Relaxed structures: HfSn3S7Se

One point defect at a time was put into HfSn3S7Se: Se-on-S antisite (site 2 of 7); Se-on-Sn antisite (next to 5 S and 1 Se); Sn vacancy (next to 4 S and 2 Se). The perfect cell has 24 atoms. Its lattice was held, and the atoms relaxed.

HfSn3S7Se (Cm), relaxed in r2SCAN+D3(BJ):
{"group": "Cm", "cell": {"a": 24.742, "b": 3.667, "c": 6.391, "beta": 104.34}, "sites": [["Hf", "2a", 0.0014, 0.5, 0.501], ["S", "2a", 0.0611, 0.5, 0.895], ["S", "2a", 0.0613, 0, 0.3979], ["S", "2a", 0.1867, 0, 0.8568], ["S", "2a", 0.1872, 0.5, 0.3565], ["S", "2a", 0.3086, 0.5, 0.1386], ["S", "2a", 0.4407, 0, 0.1075], ["S", "2a", 0.4411, 0.5, 0.6024], ["Se", "2a", 0.3152, 0, 0.647], ["Sn", "2a", 0.0009, 0, 0.0007], ["Sn", "2a", 0.2476, 0.5, 0.7493], ["Sn", "2a", 0.2481, 0, 0.2474]]}

HfSn3S7Se (Cm), relaxed in rVV10:
{"group": "Cm", "cell": {"a": 24.392, "b": 3.736, "c": 6.527, "beta": 104.62}, "sites": [["Hf", "2a", 0.4984, 0, 0.4991], ["S", "2a", 0.0603, 0, 0.4016], ["S", "2a", 0.0611, 0.5, 0.8901], ["S", "2a", 0.1891, 0, 0.861], ["S", "2a", 0.3151, 0, 0.6458], ["S", "2a", 0.3158, 0.5, 0.144], ["S", "2a", 0.437, 0, 0.1068], ["S", "2a", 0.4371, 0.5, 0.5979], ["Se", "2a", 0.1823, 0.5, 0.3509], ["Sn", "2a", 0.2518, 0.5, 0.7524], ["Sn", "2a", 0.2527, 0, 0.2513], ["Sn", "2a", 0.4991, 0.5, 0.9991]]}

HfSn3S7Se (Cm), relaxed in r2SCAN+D3(BJ)-ATM:
{"group": "Cm", "cell": {"a": 24.932, "b": 3.67, "c": 6.397, "beta": 104.22}, "sites": [["Hf", "2a", 0.0013, 0.5, 0.5009], ["S", "2a", 0.0606, 0.5, 0.8944], ["S", "2a", 0.0607, 0, 0.3973], ["S", "2a", 0.1873, 0, 0.8573], ["S", "2a", 0.1877, 0.5, 0.3571], ["S", "2a", 0.3081, 0.5, 0.1381], ["S", "2a", 0.4413, 0, 0.108], ["S", "2a", 0.4416, 0.5, 0.603], ["Se", "2a", 0.3147, 0, 0.6463], ["Sn", "2a", 0.0009, 0, 0.0008], ["Sn", "2a", 0.2477, 0.5, 0.7493], ["Sn", "2a", 0.2481, 0, 0.2474]]}

A neutral Se-on-S antisite (site 2 of 7) in HfSn3S7Se (Cm), 24-atom cell, relaxed in r2SCAN+D3(BJ):
24
Lattice="0 7.3339 0 1.6161 3.6669 -6.1837 -10.8209 -1.8335 -5.9954" pbc="T T T"
S -8.115 7.334 -10.781
Se -7.961 3.668 -10.724
S -5.273 5.504 -9.044
S -5.273 9.163 -9.043
S -8.93 1.843 -7.756
S -8.929 5.492 -7.756
Sn -4.144 3.666 -7.647
Sn -4.13 7.333 -7.645
S -3 1.837 -6.239
Sn 1.603 3.671 -6.174
S -2.999 5.496 -6.24
Sn 1.602 7.331 -6.174
Se -6.244 3.667 -5.981
Se -6.232 7.333 -5.992
Sn -4.945 1.833 -4.54
S -0.376 3.67 -4.457
Sn -4.945 5.5 -4.541
S -0.377 7.332 -4.457
S -3.802 -0.001 -3.144
Hf 0.749 1.834 -3.098
S -3.797 3.667 -3.145
Hf 0.676 5.501 -3.063
S -1.165 1.834 -1.366
S -1.192 5.501 -1.335

A neutral Se-on-S antisite (site 2 of 7) in HfSn3S7Se (Cm), 24-atom cell, relaxed in rVV10:
24
Lattice="0 7.4726 0 1.664 3.7363 -6.3115 -10.6266 -1.8681 -5.9847" pbc="T T T"
Sn -8.956 5.596 -12.29
Se -7.698 3.736 -10.78
S -7.863 7.472 -10.845
S -5.163 5.609 -9.168
S -5.163 9.336 -9.167
S -8.702 1.88 -7.813
S -8.7 5.593 -7.815
Sn -4.018 3.736 -7.736
Sn -3.996 7.472 -7.731
S -2.845 1.875 -6.298
S -2.844 5.597 -6.302
Se -6.15 7.473 -6.054
Sn -10.617 -1.86 -5.98
Se -6.167 3.736 -6.035
Sn -4.834 1.868 -4.566
Sn -4.834 5.604 -4.566
S -0.361 3.741 -4.533
S -0.363 7.468 -4.532
Hf 0.766 1.869 -3.172
S -3.674 -0.001 -3.133
S -3.667 3.737 -3.134
Hf 0.665 5.604 -3.122
S -1.167 1.868 -1.414
S -1.202 5.605 -1.368

A neutral Se-on-Sn antisite (next to 5 S and 1 Se) in HfSn3S7Se (Cm), 24-atom cell, relaxed in r2SCAN+D3(BJ):
24
Lattice="0 7.3339 0 1.6161 3.6669 -6.1837 -10.8209 -1.8335 -5.9954" pbc="T T T"
S -8.091 3.666 -10.825
S -8.082 7.334 -10.827
S -5.302 5.493 -9.001
S -5.301 9.176 -9
S -8.895 1.834 -7.771
S -8.896 5.499 -7.772
Se -4.2 3.664 -7.579
Sn -4.174 7.333 -7.606
S -3.038 1.86 -6.218
S -3.037 5.476 -6.217
Se -6.222 3.668 -5.974
Se -6.254 7.335 -5.932
Sn -4.945 1.812 -4.473
S -0.344 3.665 -4.48
Sn -4.943 5.524 -4.475
S -0.347 7.335 -4.484
S -3.781 0.001 -3.124
S -3.829 3.668 -3.098
Hf 0.781 5.499 -3.126
Hf 0.784 9.167 -3.124
S -1.146 1.833 -1.407
S -1.147 5.5 -1.404
Sn -0.011 3.666 -0.03
Sn -0.012 7.334 -0.031

A neutral Se-on-Sn antisite (next to 5 S and 1 Se) in HfSn3S7Se (Cm), 24-atom cell, relaxed in rVV10:
24
Lattice="0 7.4726 0 1.664 3.7363 -6.3115 -10.6266 -1.8681 -5.9847" pbc="T T T"
S -7.841 3.735 -10.902
S -7.827 7.472 -10.907
S -5.192 5.599 -9.121
S -5.193 9.347 -9.122
S -8.667 1.868 -7.826
S -8.663 5.603 -7.831
Se -4.073 3.739 -7.656
Sn -4.049 7.475 -7.689
S -2.882 1.896 -6.273
S -2.883 5.577 -6.274
Se -6.144 3.737 -6.024
Se -6.173 7.473 -5.978
S -0.326 3.733 -4.556
S -0.334 7.475 -4.56
Sn -4.829 1.846 -4.489
Sn -4.831 5.628 -4.488
Hf 0.807 5.601 -3.198
Hf 0.812 9.343 -3.196
S -3.644 0.001 -3.11
S -3.697 3.737 -3.079
S -1.152 1.867 -1.461
S -1.155 5.604 -1.457
Sn -0.016 3.735 -0.035
Sn -0.009 7.472 -0.041

A neutral Sn vacancy (next to 4 S and 2 Se) in HfSn3S7Se (Cm), 24-atom cell, relaxed in r2SCAN+D3(BJ):
23
Lattice="0 7.3339 0 1.6161 3.6669 -6.1837 -10.8209 -1.8335 -5.9954" pbc="T T T"
Sn -9.219 5.673 -12.097
S -8.101 3.83 -10.723
S -8.103 7.501 -10.712
S -5.234 9.106 -9.386
S -5.651 5.165 -8.394
Sn -4.244 7.17 -7.956
S -8.883 2.011 -7.665
Sn -3.949 3.473 -7.701
S -8.932 5.679 -7.624
S -2.838 8.791 -6.77
S -3.011 5.407 -6.252
Se -6.202 0.297 -6.052
Sn 1.558 3.842 -6.096
Se -5.995 2.624 -5.419
Sn -4.736 5.831 -4.529
S -0.347 7.505 -4.368
S -0.371 3.834 -4.348
S -4.382 3.138 -3.969
S -3.69 0.104 -3.129
Hf 0.782 1.995 -3.008
Hf 0.779 5.681 -3.018
S -1.169 2.024 -1.306
S -1.138 5.662 -1.299

A neutral Sn vacancy (next to 4 S and 2 Se) in HfSn3S7Se (Cm), 24-atom cell, relaxed in rVV10:
23
Lattice="0 7.4726 0 1.664 3.7363 -6.3115 -10.6266 -1.8681 -5.9847" pbc="T T T"
Sn -8.97 5.777 -12.211
S -7.853 3.898 -10.782
S -7.862 7.64 -10.769
S -5.087 9.285 -9.52
Hf -9.813 0.153 -9.048
S -5.541 5.266 -8.446
Sn -4.053 7.325 -8.073
Sn -3.768 3.576 -7.813
S -8.641 2.048 -7.709
S -8.727 5.782 -7.645
S -2.713 9.016 -6.77
S -2.8 5.544 -6.322
Se -6.117 0.253 -6.166
Sn 1.571 3.914 -6.211
Se -6.006 2.625 -5.407
Sn -4.624 5.966 -4.61
S -0.373 3.9 -4.397
S -0.328 7.643 -4.436
S -4.283 3.152 -4.04
S -3.54 0.109 -3.149
Hf 0.804 5.788 -3.079
S -1.183 2.072 -1.362
S -1.142 5.751 -1.352

A neutral Sn vacancy (next to 4 S and 2 Se) in HfSn3S7Se (Cm), 24-atom cell, relaxed in r2SCAN+D3(BJ)-ATM:
23
Lattice="0 7.3405 0 1.6188 3.6702 -6.189 -10.9157 -1.8351 -6.0205" pbc="T T T"
Sn -9.313 5.675 -12.127
S -8.194 3.832 -10.751
S -8.195 7.506 -10.74
S -5.28 9.118 -9.407
S -5.7 5.172 -8.406
Sn -4.293 7.18 -7.972
S -8.979 2.01 -7.689
Sn -3.992 3.48 -7.719
S -9.023 5.681 -7.653
S -2.88 8.802 -6.792
S -3.057 5.413 -6.266
Se -6.25 0.301 -6.068
Sn 1.566 3.842 -6.101
Se -6.043 2.628 -5.434
Sn -4.783 5.838 -4.543
S -0.367 3.835 -4.353
S -0.346 7.509 -4.37
S -4.432 3.143 -3.981
S -3.736 0.105 -3.144
Hf 0.783 1.996 -3.01
Hf 0.78 5.683 -3.019
S -1.167 2.022 -1.305
S -1.138 5.666 -1.298
